Relaxed structures: TaMoSe4

Biaxial strain was applied to TaMoSe4 in the (0001) plane. Positive strain is tensile. The atoms and the rest of the lattice relaxed, so that the only stress is the imposed one.

TaMoSe4 (P-6m2), +1% biaxial strain in the (0001) plane, relaxed in PBE+D3(BJ):
{"group": "P-6m2", "cell": {"a": 3.396, "c": 12.355}, "sites": [["Mo", "1e", "2/3", "1/3", 0], ["Se", "2g", 0, 0, 0.1317], ["Se", "2h", "1/3", "2/3", 0.3634], ["Ta", "1f", "2/3", "1/3", 0.5]]}

TaMoSe4 (P-6m2), +2% biaxial strain in the (0001) plane, relaxed in PBE+D3(BJ):
{"group": "P-6m2", "cell": {"a": 3.43, "c": 12.251}, "sites": [["Mo", "1e", "2/3", "1/3", 0], ["Se", "2g", 0, 0, 0.1319], ["Se", "2h", "1/3", "2/3", 0.3633], ["Ta", "1f", "2/3", "1/3", 0.5]]}

TaMoSe4 (P-6m2), +3% biaxial strain in the (0001) plane, relaxed in PBE+D3(BJ):
{"group": "P-6m2", "cell": {"a": 3.464, "c": 12.159}, "sites": [["Mo", "1e", "2/3", "1/3", 0], ["Se", "2g", 0, 0, 0.132], ["Se", "2h", "1/3", "2/3", 0.3633], ["Ta", "1f", "2/3", "1/3", 0.5]]}

TaMoSe4 (P-6m2), +3% biaxial strain in the (0001) plane, other dimensions held, relaxed in PBE+D3(BJ):
{"group": "P-6m2", "cell": {"a": 3.464, "c": 12.449}, "sites": [["Mo", "1e", "2/3", "1/3", 0], ["Se", "2g", 0, 0, 0.1294], ["Se", "2h", "1/3", "2/3", 0.366], ["Ta", "1f", "2/3", "1/3", 0.5]]}
